Relaxed structures: InGa3As2Sb2

In InGa3As2Sb2, a fraction x of the Ga atoms was replaced by Al. Every composition used one cell of 8 atoms with 3 of these sites, and the atoms and the lattice relaxed.

InGa3As2Sb2 (Pm), relaxed in r2SCAN (our DFT code):
{"group": "Pm", "cell": {"a": 6.969, "b": 4.246, "c": 7.34, "beta": 90.12}, "sites": [["As", "1a", 0.1349, 0, 0.1475], ["As", "1a", 0.6299, 0, 0.8373], ["Ga", "1a", 0.4894, 0, 0.1488], ["Ga", "1a", 0.9878, 0, 0.8458], ["Ga", "1b", 0.5118, 0.5, 0.6852], ["In", "1b", 0.0115, 0.5, 0.3198], ["Sb", "1b", 0.1297, 0.5, 0.6837], ["Sb", "1b", 0.6091, 0.5, 0.3318]]}

InGa3As2Sb2 (Pm), relaxed in LDA (VASP):
{"group": "Pm", "cell": {"a": 6.886, "b": 4.193, "c": 7.259, "beta": 90.14}, "sites": [["As", "1a", 0.1348, 0, 0.1479], ["As", "1a", 0.6295, 0, 0.8364], ["Ga", "1a", 0.4899, 0, 0.1477], ["Ga", "1a", 0.9869, 0, 0.8463], ["Ga", "1b", 0.5124, 0.5, 0.6845], ["In", "1b", 0.0115, 0.5, 0.3212], ["Sb", "1b", 0.13, 0.5, 0.6844], ["Sb", "1b", 0.609, 0.5, 0.3316]]}

InGa3As2Sb2 (Pm), relaxed in HSE06 (VASP):
{"group": "Pm", "cell": {"a": 6.968, "b": 4.242, "c": 7.352, "beta": 90.16}, "sites": [["As", "1a", 0.134, 0, 0.1485], ["As", "1a", 0.6295, 0, 0.8372], ["Ga", "1a", 0.4893, 0, 0.1489], ["Ga", "1a", 0.9881, 0, 0.846], ["Ga", "1b", 0.5119, 0.5, 0.6844], ["In", "1b", 0.0118, 0.5, 0.3204], ["Sb", "1b", 0.1296, 0.5, 0.6832], ["Sb", "1b", 0.6098, 0.5, 0.3314]]}

InAlGa2As2Sb2 (Pm), relaxed in r2SCAN (our DFT code):
{"group": "Pm", "cell": {"a": 6.97, "b": 4.249, "c": 7.352, "beta": 90.04}, "sites": [["Al", "1a", 0.4886, 0, 0.1487], ["As", "1a", 0.1347, 0, 0.1467], ["As", "1a", 0.6302, 0, 0.8379], ["Ga", "1a", 0.9879, 0, 0.8451], ["Ga", "1b", 0.5125, 0.5, 0.6855], ["In", "1b", 0.0111, 0.5, 0.3197], ["Sb", "1b", 0.13, 0.5, 0.6831], ["Sb", "1b", 0.609, 0.5, "1/3"]]}

InAlGa2As2Sb2 (Pm), relaxed in LDA (VASP):
{"group": "Pm", "cell": {"a": 6.893, "b": 4.204, "c": 7.272, "beta": 90.02}, "sites": [["Al", "1a", 0.4891, 0, 0.1483], ["As", "1a", 0.1334, 0, 0.1465], ["As", "1a", 0.6302, 0, 0.8363], ["Ga", "1a", 0.9871, 0, 0.8444], ["Ga", "1b", 0.513, 0.5, 0.686], ["In", "1b", 0.0112, 0.5, 0.3205], ["Sb", "1b", 0.1305, 0.5, 0.6833], ["Sb", "1b", 0.6094, 0.5, 0.3348]]}

InAlGa2As2Sb2 (Pm), relaxed in HSE06 (VASP):
{"group": "Pm", "cell": {"a": 6.965, "b": 4.245, "c": 7.354, "beta": 90.04}, "sites": [["Al", "1a", 0.4887, 0, 0.1488], ["As", "1a", 0.1345, 0, 0.1474], ["As", "1a", 0.6297, 0, 0.838], ["Ga", "1a", 0.988, 0, 0.8452], ["Ga", "1b", 0.5125, 0.5, 0.6852], ["In", "1b", 0.0114, 0.5, 0.3199], ["Sb", "1b", 0.1297, 0.5, 0.6826], ["Sb", "1b", 0.6096, 0.5, 0.3329]]}

InAl2GaAs2Sb2 (Pm), relaxed in r2SCAN (our DFT code):
{"group": "Pm", "cell": {"a": 6.981, "b": 4.259, "c": 7.346, "beta": 90.06}, "sites": [["Al", "1a", 0.4885, 0, 0.1485], ["Al", "1a", 0.987, 0, 0.8466], ["As", "1a", 0.1352, 0, 0.1472], ["As", "1a", 0.6298, 0, 0.8373], ["Ga", "1b", 0.5118, 0.5, 0.6844], ["In", "1b", 0.0116, 0.5, 0.3203], ["Sb", "1b", 0.1305, 0.5, 0.6834], ["Sb", "1b", 0.6097, 0.5, 0.3324]]}

InAl2GaAs2Sb2 (Pm), relaxed in PBEsol (our DFT code):
{"group": "Pm", "cell": {"a": 6.956, "b": 4.25, "c": 7.317, "beta": 90.04}, "sites": [["Al", "1a", 0.4893, 0, 0.1487], ["Al", "1a", 0.9863, 0, 0.8461], ["As", "1a", 0.135, 0, 0.1476], ["As", "1a", 0.629, 0, 0.8363], ["Ga", "1b", 0.5119, 0.5, 0.6848], ["In", "1b", 0.0119, 0.5, 0.3202], ["Sb", "1b", 0.1306, 0.5, 0.6834], ["Sb", "1b", 0.61, 0.5, 0.333]]}

InAl2GaAs2Sb2 (Pm), relaxed in LDA (VASP):
{"group": "Pm", "cell": {"a": 6.913, "b": 4.22, "c": 7.266, "beta": 90.05}, "sites": [["Al", "1a", 0.489, 0, 0.1488], ["Al", "1a", 0.9858, 0, 0.8458], ["As", "1a", 0.1345, 0, 0.1478], ["As", "1a", 0.6284, 0, 0.8358], ["Ga", "1b", 0.512, 0.5, 0.6848], ["In", "1b", 0.0119, 0.5, 0.3204], ["Sb", "1b", 0.1315, 0.5, 0.6827], ["Sb", "1b", 0.6107, 0.5, 0.3338]]}

InAl2GaAs2Sb2 (Pm), relaxed in HSE06 (VASP):
{"group": "Pm", "cell": {"a": 6.974, "b": 4.254, "c": 7.349, "beta": 90.08}, "sites": [["Al", "1a", 0.4886, 0, 0.1485], ["Al", "1a", 0.9872, 0, 0.8467], ["As", "1a", 0.1348, 0, 0.1476], ["As", "1a", 0.6296, 0, 0.8376], ["Ga", "1b", 0.512, 0.5, 0.6844], ["In", "1b", 0.0118, 0.5, 0.3203], ["Sb", "1b", 0.13, 0.5, 0.683], ["Sb", "1b", 0.61, 0.5, 0.3321]]}

InAl3As2Sb2 (Pm), relaxed in r2SCAN (our DFT code):
{"group": "Pm", "cell": {"a": 6.981, "b": 4.258, "c": 7.356, "beta": 90.15}, "sites": [["Al", "1a", 0.4886, 0, 0.1477], ["Al", "1a", 0.9865, 0, 0.8467], ["Al", "1b", 0.5139, 0.5, 0.6856], ["As", "1a", 0.1349, 0, 0.1473], ["As", "1a", 0.6293, 0, 0.8365], ["In", "1b", 0.0111, 0.5, 0.3205], ["Sb", "1b", 0.1308, 0.5, 0.6838], ["Sb", "1b", 0.609, 0.5, 0.3318]]}

InAl3As2Sb2 (Pm), relaxed in LDA (VASP):
{"group": "Pm", "cell": {"a": 6.918, "b": 4.225, "c": 7.285, "beta": 90.15}, "sites": [["Al", "1a", 0.4889, 0, 0.1478], ["Al", "1a", 0.9857, 0, 0.8465], ["Al", "1b", 0.5144, 0.5, 0.6855], ["As", "1a", 0.1342, 0, 0.1485], ["As", "1a", 0.6286, 0, 0.8359], ["In", "1b", 0.0115, 0.5, 0.3207], ["Sb", "1b", 0.1306, 0.5, 0.6833], ["Sb", "1b", 0.6102, 0.5, 0.3318]]}

InAl3As2Sb2 (Pm), relaxed in HSE06 (VASP):
{"group": "Pm", "cell": {"a": 6.972, "b": 4.253, "c": 7.354, "beta": 90.17}, "sites": [["Al", "1a", 0.4886, 0, 0.1479], ["Al", "1a", 0.9867, 0, 0.8465], ["Al", "1b", 0.514, 0.5, 0.6856], ["As", "1a", 0.1344, 0, 0.1476], ["As", "1a", 0.6291, 0, 0.8367], ["In", "1b", 0.0114, 0.5, 0.3204], ["Sb", "1b", 0.1305, 0.5, 0.6834], ["Sb", "1b", 0.6093, 0.5, 0.3319]]}
